Monoclinic Cd3ZnSe4 from first principles

The starting structure is that of CdSe (P6_3mc), with 1/4 of the Cd replaced by Zn in one ordered arrangement.

The geometry is from r2SCAN (VASP, 450 eV cutoff) under symmetry constraints. Single-point runs followed with the hybrid HSE06@PBE (GPAW). Values from PBEsol (VASP) follow a separate relaxation.

Computing times, on virtual CPUs of a shared Intel Xeon server
Method | k-points | One run
r2SCAN (VASP) | 4×6×3 | not given
r2SCAN (GPAW) | 4×6×3 | 7.1 min on 8 CPUs
PBEsol (VASP) | 4×6×3 | not given
MS2 (GPAW) | 4×6×3 | 7.8 min on 8 CPUs
HSE06@PBE (GPAW) | 2×3×2 | 76 s on 2 CPUs
One run is the wall time to compute the 8-atom cell from scratch, at fixed geometry with those k-points, plus any analysis of its bands, orbitals and charges, which differs between methods.

data_Cd3ZnSe4
_symmetry_space_group_name_H-M 'Pm'
_symmetry_Int_Tables_number 6
_cell_length_a 6.964
_cell_length_b 4.239
_cell_length_c 7.389
_cell_angle_alpha 90
_cell_angle_beta 90.07
_cell_angle_gamma 90
loop_
_atom_site_label
_atom_site_fract_x
_atom_site_fract_y
_atom_site_fract_z
Zn1 0.0004 0 0.1674
Se1 0.1191 0 0.8525
Se2 0.6207 0.5 0.6631
Se3 0.1128 0.5 0.3172
Se4 0.6471 0 0.1686
Cd1 0.4998 0 0.8399
Cd2 0.0017 0.5 0.665
Cd3 0.4949 0.5 0.3263

Zn has 4 Se at 2.46 to 2.52 Å; Cd has 4 Se at 2.63 to 2.68 Å.

Property | r2SCAN | HSE06@PBE | PBEsol
Band gap (eV) | 1.15 | 1.50 | 0.59
Formation energy (eV/atom) | −0.762 | n/a | −0.572
Volume per atom (Å³) | 27.27 | n/a | 26.68
Bulk modulus (GPa) | n/a | n/a | 54
Harmonic-mean electron mass (m_e) | 0.103 | n/a | 0.062
Harmonic-mean hole mass (m_e) | 0.30 | n/a | 0.19

In r2SCAN the gap is direct; the valence edge is mainly Se p; the conduction edge is mainly Se s and Cd s.

At 0 K, PBEsol finds no imaginary vibration at the zone centre.